Relaxed structures: Cd3ZnO4

In Cd3ZnO4, a fraction x of the Cd atoms was replaced by Cu. Every composition used one cell of 8 atoms with 3 of these sites, and the atoms and the lattice relaxed.

Cd3ZnO4 (P-43m), relaxed in PBEsol (our DFT code):
{"group": "P-43m", "cell": {"a": 4.92}, "sites": [["Cd", "3c", 0, 0.5, 0.5], ["O", "4e", 0.232, 0.232, 0.232], ["Zn", "1a", 0, 0, 0]]}

Cd3ZnO4 (P-43m), relaxed in LDA+U (VASP):
{"group": "P-43m", "cell": {"a": 4.855}, "sites": [["Cd", "3c", 0, 0.5, 0.5], ["O", "4e", 0.2279, 0.2279, 0.2279], ["Zn", "1a", 0, 0, 0]]}

Cd3ZnO4 (P-43m), relaxed in MS-B86bl (VASP):
{"group": "P-43m", "cell": {"a": 5.004}, "sites": [["Cd", "3c", 0, 0.5, 0.5], ["O", "4e", 0.2319, 0.2319, 0.2319], ["Zn", "1a", 0, 0, 0]]}

Cd3ZnO4 (P-43m), relaxed in HSEsol (our DFT code):
{"group": "P-43m", "cell": {"a": 4.89}, "sites": [["Cd", "3c", 0, 0.5, 0.5], ["O", "4e", 0.2329, 0.2329, 0.2329], ["Zn", "1a", 0, 0, 0]]}

Cd3ZnO4 (P-43m), relaxed in AM05 (SIESTA):
{"group": "P-43m", "cell": {"a": 4.951}, "sites": [["Cd", "3c", 0, 0.5, 0.5], ["O", "4e", 0.232, 0.232, 0.232], ["Zn", "1a", 0, 0, 0]]}

Cd2CuZnO4 (P-42m), spin-polarized, relaxed in LDA+U (VASP):
{"group": "P-42m", "cell": {"a": 5.078, "c": 3.856}, "sites": [["Cd", "2f", 0, 0.5, 0.5], ["Cu", "1d", 0.5, 0.5, 0], ["O", "4n", 0.249, 0.249, 0.8184], ["Zn", "1a", 0, 0, 0]]}

Cd2CuZnO4 (P-42m), spin-polarized, relaxed in r2SCAN (our DFT code) (doubtful: it relaxed to a cell whose proportions differ from the given one's by over 8%):
{"group": "P-42m", "cell": {"a": 5.261, "c": 3.716}, "sites": [["Cd", "2f", 0, 0.5, 0.5], ["Cu", "1d", 0.5, 0.5, 0], ["O", "4n", 0.251, 0.251, 0.8207], ["Zn", "1a", 0, 0, 0]]}

Cd2CuZnO4 (P-42m), spin-polarized, relaxed in MS-B86bl (VASP):
{"group": "P-42m", "cell": {"a": 5.13, "c": 4.249}, "sites": [["Cd", "2f", 0, 0.5, 0.5], ["Cu", "1d", 0.5, 0.5, 0], ["O", "4n", 0.2505, 0.2505, 0.8028], ["Zn", "1a", 0, 0, 0]]}

Cd2CuZnO4 (P-42m), spin-polarized, relaxed in HSE06 (our DFT code):
{"group": "P-42m", "cell": {"a": 5.079, "c": 4.194}, "sites": [["Cd", "2f", 0, 0.5, 0.5], ["Cu", "1d", 0.5, 0.5, 0], ["O", "4n", 0.2503, 0.2503, 0.2002], ["Zn", "1a", 0, 0, 0]]}

Cd2CuZnO4 (P-42m), spin-polarized, relaxed in HSEsol (our DFT code):
{"group": "P-42m", "cell": {"a": 5.132, "c": 3.886}, "sites": [["Cd", "2f", 0, 0.5, 0.5], ["Cu", "1d", 0.5, 0.5, 0], ["O", "4n", 0.251, 0.251, 0.8087], ["Zn", "1a", 0, 0, 0]]}

CdCu2ZnO4 (P-42m), spin-polarized, relaxed in r2SCAN (our DFT code):
{"group": "P-42m", "cell": {"a": 5.176, "c": 3.439}, "sites": [["Cd", "1d", 0.5, 0.5, 0], ["Cu", "2f", 0, 0.5, 0.5], ["O", "4n", 0.2363, 0.2363, 0.3098], ["Zn", "1a", 0, 0, 0]]}

CdCu2ZnO4 (P-42m), spin-polarized, relaxed in MS-B86bl (VASP):
{"group": "P-42m", "cell": {"a": 5.213, "c": 3.539}, "sites": [["Cd", "1d", 0.5, 0.5, 0], ["Cu", "2f", 0, 0.5, 0.5], ["O", "4n", 0.2362, 0.2362, 0.3085], ["Zn", "1a", 0, 0, 0]]}

CdCu2ZnO4 (P-42m), spin-polarized, relaxed in HSE06 (our DFT code):
{"group": "P-42m", "cell": {"a": 5.143, "c": 3.565}, "sites": [["Cd", "1d", 0.5, 0.5, 0], ["Cu", "2f", 0, 0.5, 0.5], ["O", "4n", 0.2372, 0.2372, 0.6973], ["Zn", "1a", 0, 0, 0]]}

CdCu2ZnO4 (P-42m), spin-polarized, relaxed in HSEsol (our DFT code):
{"group": "P-42m", "cell": {"a": 5.117, "c": 3.447}, "sites": [["Cd", "1d", 0.5, 0.5, 0], ["Cu", "2f", 0, 0.5, 0.5], ["O", "4n", 0.2371, 0.2371, 0.3074], ["Zn", "1a", 0, 0, 0]]}

Cu3ZnO4 (P-43m), relaxed in PBEsol (our DFT code):
{"group": "P-43m", "cell": {"a": 4.48}, "sites": [["Cu", "3c", 0, 0.5, 0.5], ["O", "4e", 0.2516, 0.2516, 0.2516], ["Zn", "1a", 0, 0, 0]]}

Cu3ZnO4 (P-43m), relaxed in LDA+U (VASP):
{"group": "P-43m", "cell": {"a": 4.384}, "sites": [["Cu", "3c", 0, 0.5, 0.5], ["O", "4e", 0.2477, 0.2477, 0.2477], ["Zn", "1a", 0, 0, 0]]}

Cu3ZnO4 (P-43m), relaxed in r2SCAN (our DFT code):
{"group": "P-43m", "cell": {"a": 4.492}, "sites": [["Cu", "3c", 0, 0.5, 0.5], ["O", "4e", 0.2508, 0.2508, 0.2508], ["Zn", "1a", 0, 0, 0]]}

Cu3ZnO4 (P-43m), relaxed in MS-B86bl (VASP):
{"group": "P-43m", "cell": {"a": 4.54}, "sites": [["Cu", "3c", 0, 0.5, 0.5], ["O", "4e", 0.2514, 0.2514, 0.2514], ["Zn", "1a", 0, 0, 0]]}

Cu3ZnO4 (P-43m), relaxed in HSE06 (our DFT code):
{"group": "P-43m", "cell": {"a": 4.512}, "sites": [["Cu", "3c", 0, 0.5, 0.5], ["O", "4e", 0.2467, 0.2467, 0.2467], ["Zn", "1a", 0, 0, 0]]}
